Computed properties of LaCu4Zn2 (I4/mmm)

LaCu4Zn2 was derived from LaNi4Zn2 (I4/mmm) by replacing Ni by Cu.

How was it computed?
We optimised the atoms and lattice with plane-wave r2SCAN in our DFT code, keeping the symmetry. For comparison we relaxed it with PBEsol (our DFT code).

Computing times, on virtual CPUs of a shared AMD EPYC server
Method | k-points | One run
r2SCAN (our DFT code) | 9×9×9 | 66 s on 1 CPU
PBEsol (our DFT code) | 9×9×9 | 47 s on 1 CPU
rMS-RPBEl (VASP) | 9×9×9 | not given
r2SCAN+rVV10 (our DFT code) | 9×9×9 | 41 s on 1 CPU
HSE06 (our DFT code) | 7×7×7 | 67 s on 6 CPUs
HSE12+SOC (our DFT code) | 7×7×7 | 2.3 min on 16 CPUs
One run is the wall time to compute the 7-atom cell from scratch, at fixed geometry with those k-points, plus any analysis of its bands, orbitals and charges, which differs between methods.

The resistivity is only the part that phonons cause in a perfect, ordered crystal, by the Boltzmann equation with harmonic phonons and no thermal expansion. In tests, half of 74 compounds measured 1.1 to 2 times r2SCAN's value, or 1.2 to 2.1 times PBEsol's, in part from their defects. A quarter measured more, carbides often several times as much, and a few about a third less than was computed. The mean over directions is the inverse of the mean conductivity, and is near a polycrystal's value.

Where are the atoms?
The crystal is tetragonal (I4/mmm). Its primitive cell in JSON:
{"lattice_angstrom": [[-3.2437, 3.2437, 2.5477], [3.2437, -3.2437, 2.5477], [3.2437, 3.2437, -2.5477]], "species": ["Cu", "Cu", "Cu", "Cu", "Zn", "Zn", "La"], "fractional": [[0.3111, 0.3111, 0.6222], [0.6889, 0.6889, 0.3778], [0.3111, 0.6889, 0.0], [0.6889, 0.3111, 0.0], [0.75, 0.25, 0.5], [0.25, 0.75, 0.5], [0.0, 0.0, 0.0]]}

What does the calculation predict?
Formation energy (eV/atom): r2SCAN gives −0.200, PBEsol gives −0.195
Volume per atom (Å³): r2SCAN gives 15.32, PBEsol gives 14.94
Resistivity from phonons at 300 K (mean over directions), in μΩ cm: r2SCAN gives 19.4, PBEsol gives 17.1
Bulk modulus (GPa): PBEsol gives 107

It has no band gap in r2SCAN. It has none in HSE06 or HSE12+SOC either.

What is known of its stability?
At 0 K, r2SCAN finds no imaginary vibration in a supercell of 56 atoms.